Ni5PdSn2 (I4/mmm)

This crystal was derived from Pd3Sn (Pm-3m) by replacing 83.3% of the Pd by Ni in an ordered pattern.

How was it computed?
VASP relaxed the cell in r2SCAN, with PBE PAW potentials (Ni, Pd, Sn_d), a 450 eV cutoff, Gaussian smearing of 0.1 eV. A copy was also relaxed with PBEsol (VASP), the machine-learned potential PET-OMAD-S and SOGGA11 (VASP).

Computing times, on virtual CPUs of a shared Intel Xeon server
Method | k-points | One run
r2SCAN (VASP) | 9×9×9 | 3.5 min on 6 CPUs
PBEsol (VASP) | 9×9×9 | 2.9 min on 1 CPU
SOGGA11 (VASP) | 9×9×9 | 3.7 min on 1 CPU
PET-OMAD-S | n/a | under 1 s on 1 CPU
One run is the wall time to compute the 8-atom cell from scratch, at fixed geometry with those k-points, plus any analysis of its bands, orbitals and charges, which differs between methods.

The properties listed below are for a state with no moment on Ni. SOGGA11 is a GGA of the Minnesota family, which keeps the gradient expansion to second order and was otherwise fitted to molecules. The density of states is a broadened average over interpolated bands, and can be 20% or more from the value at the Fermi level itself.

Where are the atoms?
{"space_group": "I4/mmm (No. 139)", "abc_angstrom": [5.348, 5.348, 7.402], "angles": [90, 90, 90], "sites": [["Ni", "8f", 0.25, 0.25, 0.25], ["Ni", "2a", 0, 0, 0], ["Pd", "2b", 0, 0, 0.5], ["Sn", "4c", 0, 0.5, 0]]}

What does the calculation predict?
Property | Method and value
Formation energy (eV/atom) | r2SCAN gives −0.164, PBEsol gives −0.255, SOGGA11 gives −0.298
Volume per atom (Å³) | r2SCAN gives 13.23, PBEsol gives 13.05, PET-OMAD-S gives 13.02, SOGGA11 gives 14.40
Bulk modulus (GPa) | PET-OMAD-S gives 179
Density of states within 0.4 eV of E_F (states/eV per atom) | r2SCAN gives 0.76, PBEsol gives 0.82, SOGGA11 gives 1.03
Shear modulus (GPa) | PET-OMAD-S gives 79
Debye temperature from elasticity (K) | PET-OMAD-S gives 395

It has no band gap in r2SCAN, and the states at the Fermi level are mainly Ni d.

What is known of its stability?
At 0 K, PBEsol in the program GPAW finds no imaginary vibration at the zone centre. Its r2SCAN energy of mixing from Pd3Sn and Ni3Sn in the Pm-3m structure is +37 meV/atom.